Computed properties of InAl2PAs2 (Cm)

The starting structure is that of AlAs (F-43m), with 1/3 of the As replaced by P and 1/3 of the Al replaced by In in one ordered arrangement.

Structure relaxed by PBEsol in the program VASP. Also run on that structure: the hybrid HSE06@PBE (GPAW). Relaxed separately: the machine-learned potential SevenNet-0+D3(BJ).

Computing times, on virtual CPUs of a shared server
Method | k-points | One run
PBEsol (VASP) | 7×7×5 | not given
HSE06@PBE (GPAW) | 4×4×3 | 8.2 min on 2 CPUs
SevenNet-0+D3(BJ) | n/a | under 1 s on 1 CPU
One run is the wall time to compute the 6-atom cell from scratch, at fixed geometry with those k-points, plus any analysis of its bands, orbitals and charges, which differs between methods.

The formation energy's elemental references include orthorhombic P.

Monoclinic, Cm (No. 8), with a = 13.446 Å, b = 4.052 Å, c = 5.739 Å, β = 115.1°
Al 2a (0.6729, 0, 0.667), 2a (0.3307, 0, 0.342)
P 2a (0.8251, 0, 0.561)
As 2a (0.1758, 0, 0.914), 2a (0.4996, 0, 0.277)
In 2a (0.9959, 0, 0.989)

In has 3 As at 2.60 to 2.63 and 1 P at 2.55 Å.

Property | Method and value
Band gap (eV) | PBEsol gives 1.20, HSE06@PBE gives 1.93
Formation energy (eV/atom) | PBEsol gives −0.379, SevenNet-0+D3(BJ) gives −0.386
Volume per atom (Å³) | PBEsol gives 23.60, SevenNet-0+D3(BJ) gives 23.46
Bulk modulus (GPa) | PBEsol gives 71, SevenNet-0+D3(BJ) gives 73
Harmonic-mean electron mass (m_e) | PBEsol gives 0.331
Shear modulus (GPa) | PBEsol gives 37, SevenNet-0+D3(BJ) gives 28
Highest TO phonon at Γ (cm⁻¹) | PBEsol gives 411, SevenNet-0+D3(BJ) gives 400

In PBEsol the gap is indirect; the valence edge is mainly As p.

At 0 K, PBEsol finds no imaginary vibration at the zone centre.